Tetragonal LiAgF2 from first principles

The starting structure is that of LiF (Fm-3m), with 1/2 of the Li replaced by Ag in one ordered arrangement.

How was it computed?
We optimised the atoms and lattice with plane-wave PBE in Quantum ESPRESSO, keeping the symmetry. We then ran the hybrid HSE06@PBE (GPAW) on the result. For comparison we relaxed it with the machine-learned potential SevenNet-0.

Computing times, on virtual CPUs of a shared server
Method | k-points | One run
PBE (Quantum ESPRESSO) | 11×11×8 | 2.1 min on 1 CPU
HSE06@PBE (GPAW) | 6×6×4 | not given
SevenNet-0 | n/a | under 1 s on 1 CPU
One run is the wall time to compute the 4-atom cell from scratch, at fixed geometry with those k-points, plus any analysis of its bands, orbitals and charges, which differs between methods.

A machine-learned potential finds that this structure, once disturbed, distorts and gains at least 143 meV per atom.

What does the calculation predict?
Property | Method and value
Band gap (eV) | PBE gives 0.37, HSE06@PBE gives 2.14
Formation energy (eV/atom) | PBE gives −1.758, SevenNet-0 gives −1.780
Volume per atom (Å³) | PBE gives 13.76, SevenNet-0 gives 13.74
Bulk modulus (GPa) | SevenNet-0 gives 54
Harmonic-mean electron mass (m_e) | PBE gives 0.483
Highest TO phonon at Γ (cm⁻¹) | SevenNet-0 gives 352

In PBE the gap is indirect; the valence edge is mainly Ag d and F p.

What is known of its stability?
At 0 K, local-orbital PBEsol in the program SIESTA finds it unstable, with imaginary vibration at the zone centre (down to 206i cm⁻¹).

Where are the atoms?
data_LiAgF2
_symmetry_space_group_name_H-M 'P4/mmm'
_symmetry_Int_Tables_number 123
_cell_length_a 3.402
_cell_length_b 3.402
_cell_length_c 4.755
_cell_angle_alpha 90
_cell_angle_beta 90
_cell_angle_gamma 90
loop_
_atom_site_label
_atom_site_fract_x
_atom_site_fract_y
_atom_site_fract_z
Li1 0.5 0.5 0.5
F1 0 0 0.5
F2 0.5 0.5 0
Ag1 0 0 0

Li has 6 F at 2.38 to 2.41 Å; Ag has 6 F at 2.38 to 2.41 Å.